Computed properties of Pt7NiGe4Si4 (Pm)

The starting structure is that of PtSi (Pnma), with 1/8 of the Pt replaced by Ni and 1/2 of the Si replaced by Ge in one ordered arrangement.

Method
PBE: plane-wave DFT (VASP), gave the structure
SevenNet-l3i5: machine-learned potential, relaxed for itself

Computing times, on virtual CPUs of a shared server
Method | k-points | One run
PBE (VASP) | 6×9×3 | 3.1 min on 8 CPUs
SCAN (VASP) | 6×9×3 | 5.6 min on 16 CPUs
SevenNet-l3i5 | n/a | under 1 s on 1 CPU
One run is the wall time to compute the 16-atom cell from scratch, at fixed geometry with those k-points, plus any analysis of its bands, orbitals and charges, which differs between methods.

The density of states is a broadened average over interpolated bands, and can be 20% or more from the value at the Fermi level itself. The properties listed below are for a state with no moment on Ni. The k-mesh alone can make changes of about 3% in the density of states, so its trend here is hardly resolved.

Structure
The crystal is monoclinic (Pm). Its primitive cell in extended XYZ format, in Å:
16
Lattice="5.6825 0 -0.0001 0 3.6413 0 -0.0056 0 12.1978" pbc="T T T"
Si 1.784 1.821 5.522
Si 0.967 0 2.701
Si 4.7 1.821 3.662
Si 3.924 0 6.494
Ni 5.639 0 4.861
Ge 3.884 0 0.601
Ge 1.788 1.821 11.715
Ge 1.032 0 8.537
Ge 4.625 1.821 9.628
Pt 2.81 0 4.297
Pt 2.857 1.821 2.037
Pt 0.058 1.821 1.332
Pt 2.831 0 10.275
Pt 2.875 1.821 7.808
Pt 5.671 0 11.068
Pt 5.651 1.821 7.043

Properties
Property | Method and value
Formation energy (eV/atom) | PBE gives −0.537, SevenNet-l3i5 gives −0.562
Volume per atom (Å³) | PBE gives 15.77, SevenNet-l3i5 gives 15.78
Density of states within 0.4 eV of E_F (states/eV per atom) | PBE gives 0.29

It has no band gap in PBE.

Stability
At 0 K, SevenNet-l3i5 finds a vibration that is very soft or unstable.